Relaxed structures: CaVO3

Films of CaVO3 with (100) faces were cut to different thicknesses. Each has the bulk's composition, and bare surfaces. The in-plane lattice was held at the bulk's, and all atoms relaxed.

The (100) surface of CaVO3 (Pnma), 5.3 Å film, relaxed in r2SCAN:
20
Lattice="7.4966 0 0 0 5.2921 0 0 0 17.939" pbc="T T F"
O 0 4.026 6.722
O 3.748 4.026 6.722
Ca 1.874 2.787 7.295
Ca 5.622 2.787 7.295
O 0 1.616 8.057
O 3.748 1.616 8.057
V 0 5.048 8.131
V 3.748 5.048 8.131
O 1.874 5.046 8.235
O 5.622 5.046 8.235
O 1.874 2.4 9.704
O 5.622 2.4 9.704
V 0 2.402 9.808
V 3.748 2.402 9.808
O 0 4.262 9.882
O 3.748 4.262 9.882
Ca 1.874 0.141 10.644
Ca 5.622 0.141 10.644
O 0 1.38 11.217
O 3.748 1.38 11.217

The (100) surface of CaVO3 (Pnma), 5.3 Å film, relaxed in PBEsol:
20
Lattice="7.4662 0 0 0 5.2656 0 0 0 17.939" pbc="T T F"
O 0 4.003 6.739
O 3.733 4.003 6.739
Ca 1.867 2.792 7.303
Ca 5.6 2.792 7.303
O 0 1.602 8.04
O 3.733 1.602 8.04
V 0 5.021 8.155
V 3.733 5.021 8.155
O 1.867 5.011 8.252
O 5.6 5.011 8.252
O 1.867 2.378 9.687
O 5.6 2.378 9.687
V 0 2.388 9.784
V 3.733 2.388 9.784
O 0 4.235 9.899
O 3.733 4.235 9.899
Ca 1.867 0.16 10.636
Ca 5.6 0.159 10.636
O 0 1.37 11.2
O 3.733 1.37 11.2

The (100) surface of CaVO3 (Pnma), 8.0 Å film, spin-polarized, relaxed in r2SCAN:
30
Lattice="7.4966 0 0 0 5.2921 0 0 0 20.5949" pbc="T T F"
O 3.883 3.848 6.614
O 7.362 3.848 6.614
Ca 1.874 2.777 7.42
O 5.622 0.393 7.493
O 1.874 5.093 7.689
V 3.831 5.157 7.697
V 7.413 5.157 7.697
Ca 5.622 2.641 7.804
O 0.208 1.624 8.538
O 3.54 1.624 8.538
O 4.025 4.267 9.256
O 7.22 4.267 9.256
Ca 1.874 0.065 9.981
O 5.622 2.317 10.276
V 0 2.646 10.297
V 3.748 2.646 10.297
O 1.874 2.975 10.319
Ca 5.622 5.227 10.614
O 0.277 1.026 11.339
O 3.471 1.026 11.339
O 3.956 3.668 12.057
O 7.289 3.668 12.057
Ca 1.874 2.652 12.791
V 0.083 0.135 12.898
V 3.665 0.135 12.898
O 5.622 0.2 12.906
O 1.874 4.899 13.102
Ca 5.622 2.515 13.175
O 0.135 1.445 13.981
O 3.613 1.445 13.981

The (100) surface of CaVO3 (Pnma), 8.0 Å film, spin-polarized, relaxed in PBEsol (doubtful):
30
Lattice="7.4662 0 0 0 5.2656 0 0 0 20.5949" pbc="T T F"
O 3.852 3.795 6.649
O 7.347 3.795 6.649
Ca 1.867 2.759 7.488
O 5.6 0.34 7.564
O 1.867 5.102 7.702
V 3.798 5.126 7.716
V 7.402 5.126 7.716
Ca 5.6 2.616 7.824
O 0.192 1.617 8.586
O 3.541 1.617 8.586
O 3.966 4.236 9.27
O 7.233 4.236 9.27
Ca 1.867 0.05 10.02
O 5.6 2.337 10.275
V 0 2.633 10.297
V 3.733 2.633 10.297
O 1.867 2.929 10.32
Ca 5.6 5.215 10.575
O 0.233 1.029 11.325
O 3.5 1.029 11.325
O 3.925 3.648 12.009
O 7.274 3.648 12.009
Ca 1.867 2.65 12.771
V 0.065 0.14 12.879
V 3.669 0.14 12.879
O 5.6 0.164 12.893
O 1.867 4.925 13.031
Ca 5.6 2.507 13.107
O 0.119 1.471 13.946
O 3.614 1.471 13.946

The (100) surface of CaVO3 (Pnma), 10.6 Å film, spin-polarized, relaxed in r2SCAN:
40
Lattice="7.4966 0 0 0 5.2921 0 0 0 23.2509" pbc="T T F"
O 3.782 4.104 6.527
O 7.463 4.104 6.527
Ca 1.874 2.892 7.338
Ca 5.622 2.707 7.65
O 5.622 0.316 7.664
V 3.801 5.214 7.808
V 7.444 5.214 7.808
O 1.874 5.086 8.009
O 0.153 1.72 8.273
O 3.595 1.72 8.273
O 4.035 4.197 9.244
O 7.21 4.197 9.244
O 5.622 2.206 10.157
V 3.769 2.501 10.203
V 7.475 2.501 10.203
O 1.874 2.75 10.2
Ca 1.874 5.077 10.34
Ca 5.622 5.122 10.664
O 0.184 0.94 11.357
O 3.564 0.94 11.357
O 3.932 3.586 11.894
O 7.313 3.586 11.894
Ca 1.874 2.476 12.587
Ca 5.622 2.431 12.911
V 0.021 5.147 13.048
V 3.727 5.147 13.048
O 5.622 0.104 13.051
O 1.874 4.852 13.094
O 0.286 1.551 14.007
O 3.462 1.551 14.007
O 3.901 4.366 14.978
O 7.344 4.366 14.978
O 5.622 2.44 15.242
V 0.053 2.568 15.443
V 3.695 2.568 15.443
Ca 1.874 0.061 15.601
O 1.874 2.962 15.586
Ca 5.622 0.246 15.913
O 0.033 1.458 16.724
O 3.715 1.458 16.724

The (100) surface of CaVO3 (Pnma), 10.6 Å film, spin-polarized, relaxed in PBEsol (doubtful):
40
Lattice="7.4662 0 0 0 5.2656 0 0 0 23.2509" pbc="T T F"
O 3.826 3.74 6.67
O 7.373 3.74 6.67
O 5.6 0.321 7.5
Ca 1.867 2.731 7.603
O 1.867 5.124 7.714
V 3.794 5.098 7.703
V 7.406 5.098 7.703
Ca 5.6 2.599 7.815
O 0.158 1.573 8.651
O 3.575 1.573 8.651
O 3.98 4.21 9.248
O 7.219 4.21 9.248
Ca 1.867 0.051 10.091
O 5.6 2.333 10.259
V 3.753 2.593 10.305
V 7.447 2.593 10.305
O 1.867 2.908 10.278
Ca 5.6 5.254 10.577
O 0.206 1.087 11.4
O 3.527 1.087 11.4
O 3.939 3.72 11.851
O 7.26 3.72 11.851
Ca 1.867 2.621 12.674
V 0.02 5.226 12.946
V 3.713 5.226 12.946
O 5.6 0.275 12.973
O 1.867 4.966 12.992
Ca 5.6 2.684 13.16
O 0.247 1.577 14.003
O 3.486 1.577 14.003
O 3.891 4.205 14.6
O 7.308 4.205 14.6
Ca 1.867 5.231 15.436
V 0.061 2.465 15.548
V 3.672 2.465 15.548
O 5.6 2.492 15.536
Ca 5.6 0.098 15.648
O 1.867 2.954 15.751
O 0.093 1.107 16.581
O 3.64 1.107 16.581
